Orthorhombic Au6LiZn from first principles

Au6LiZn was modelled from Au6AgZn (P4/mmm) by rearranging the Zn and Ag atoms into a pattern of space group Cmmm, then replacing Ag by Li.

How was it computed?
r2SCAN: meta-GGA DFT (VASP), gave the structure
PBEsol: plane-wave DFT (VASP), relaxed for itself
PET-OMAD-S: machine-learned potential, relaxed for itself

Computing times, on virtual CPUs of a shared Intel Xeon server
Method | k-points | One run
r2SCAN (VASP) | 5×4×5 | 7 min on 16 CPUs
PBEsol (VASP) | 5×4×5 | 3.1 min on 8 CPUs
PET-OMAD-S | n/a | under 1 s on 1 CPU
One run is the wall time to compute the 24-atom cell from scratch, at fixed geometry with those k-points, plus any analysis of its bands, orbitals and charges, which differs between methods.

The density of states is a broadened average over interpolated bands, and can be 20% or more from the value at the Fermi level itself.

Where are the atoms?
data_Au6LiZn
_symmetry_space_group_name_H-M 'Cmmm'
_symmetry_Int_Tables_number 65
_cell_length_a 5.745
_cell_length_b 17.1
_cell_length_c 8.069
_cell_angle_alpha 90
_cell_angle_beta 90
_cell_angle_gamma 90
loop_
_atom_site_label
_atom_site_fract_x
_atom_site_fract_y
_atom_site_fract_z
Zn1 0 0.3364 0.5
Li1 0 0 0.5
Li2 0 0.3317 0
Zn2 0 0 0
Au1 0 0.1679 0
Au2 0 0.5 0
Au3 0 0.1664 0.5
Au4 0 0.5 0.5
Au5 0.25 0.25 0.2504
Au6 0.2495 0.0833 0.2489

What is known of its stability?
At 0 K, PET-OMAD-S finds no imaginary vibration in a supercell of 48 atoms.

What does the calculation predict?
Property | Method and value
Formation energy (eV/atom) | r2SCAN gives −0.257, PBEsol gives −0.252, PET-OMAD-S gives −0.257
Volume per atom (Å³) | r2SCAN gives 16.52, PBEsol gives 16.04, PET-OMAD-S gives 15.94
Bulk modulus (GPa) | PET-OMAD-S gives 136
Density of states within 0.4 eV of E_F (states/eV per atom) | r2SCAN gives 0.28, PBEsol gives 0.30

It has no band gap in r2SCAN, and the states at the Fermi level are mainly Au d and Au p.